Relaxed structures: Ta13W3

One point defect at a time was put into Ta13W3: Ta vacancy (site 2 of 7); Ta vacancy (site 3 of 7); O interstitial. The perfect cell has 32 atoms. Its lattice was held, and the atoms relaxed.

Ta13W3 (Amm2), relaxed in r2SCAN:
{"group": "Amm2", "cell": {"a": 6.536, "b": 9.258, "c": 9.3}, "sites": [["Ta", "2a", 0, 0, 0.5087], ["Ta", "2a", 0, 0, 0.9993], ["Ta", "2b", 0.5, 0, 0.9981], ["Ta", "4c", 0.2529, 0, 0.2558], ["Ta", "4d", 0, 0.2439, 0.7538], ["Ta", "4e", 0.5, 0.2443, 0.7532], ["Ta", "8f", 0.253, 0.2466, 0.5031], ["W", "2b", 0.5, 0, 0.5065], ["W", "4c", 0.252, 0, 0.7518]]}

Ta13W3 (Amm2), relaxed in PBEsol:
{"group": "Amm2", "cell": {"a": 6.49, "b": 9.205, "c": 9.237}, "sites": [["Ta", "2a", 0, 0, 0.5079], ["Ta", "2a", 0, 0, 0.9997], ["Ta", "2b", 0.5, 0, 0.999], ["Ta", "4c", 0.2525, 0, 0.2554], ["Ta", "4d", 0, 0.2448, 0.7537], ["Ta", "4e", 0.5, 0.2452, 0.7532], ["Ta", "8f", 0.2524, 0.2472, 0.5031], ["W", "2b", 0.5, 0, 0.5063], ["W", "4c", 0.2517, 0, 0.7519]]}

A neutral O interstitial in Ta13W3 (Amm2), 32-atom cell, relaxed in r2SCAN:
{"group": "Imm2", "cell": {"a": 9.258, "b": 13.073, "c": 9.3}, "sites": [["O", "2b", 0, 0.5, 0.7501], ["Ta", "2a", 0, 0, 0.0087], ["Ta", "2a", 0, 0, 0.4896], ["Ta", "2b", 0, 0.5, 0.5026], ["Ta", "2b", 0, 0.5, 0.9948], ["Ta", "4c", 0.2389, 0.5, 0.2492], ["Ta", "4c", 0.2478, 0.5, 0.7488], ["Ta", "4d", 0, 0.12, 0.7477], ["Ta", "4d", 0, 0.2455, 0.0075], ["Ta", "4d", 0, 0.3466, 0.7456], ["Ta", "8e", 0.2409, 0.2544, 0.2492], ["Ta", "8e", 0.246, 0.3738, 0.5008], ["Ta", "8e", 0.2483, 0.126, 0.4984], ["W", "4d", 0, 0.125, 0.2514], ["W", "4d", 0, 0.2459, 0.4923], ["W", "4d", 0, 0.3749, 0.2508]]}

A neutral O interstitial in Ta13W3 (Amm2), 32-atom cell, relaxed in PBEsol:
{"group": "Imm2", "cell": {"a": 9.205, "b": 12.98, "c": 9.237}, "sites": [["O", "2b", 0, 0.5, 0.7499], ["Ta", "2a", 0, 0, 0.0081], ["Ta", "2a", 0, 0, 0.4905], ["Ta", "2b", 0, 0.5, 0.5026], ["Ta", "2b", 0, 0.5, 0.9953], ["Ta", "4c", 0.2401, 0.5, 0.2491], ["Ta", "4c", 0.2475, 0.5, 0.749], ["Ta", "4d", 0, 0.1193, 0.748], ["Ta", "4d", 0, 0.2454, 0.0071], ["Ta", "4d", 0, 0.3462, 0.7457], ["Ta", "8e", 0.2415, 0.2544, 0.2493], ["Ta", "8e", 0.2465, 0.3739, 0.5008], ["Ta", "8e", 0.2487, 0.126, 0.4983], ["W", "4d", 0, 0.1249, 0.2512], ["W", "4d", 0, 0.2458, 0.4921], ["W", "4d", 0, 0.375, 0.2507]]}
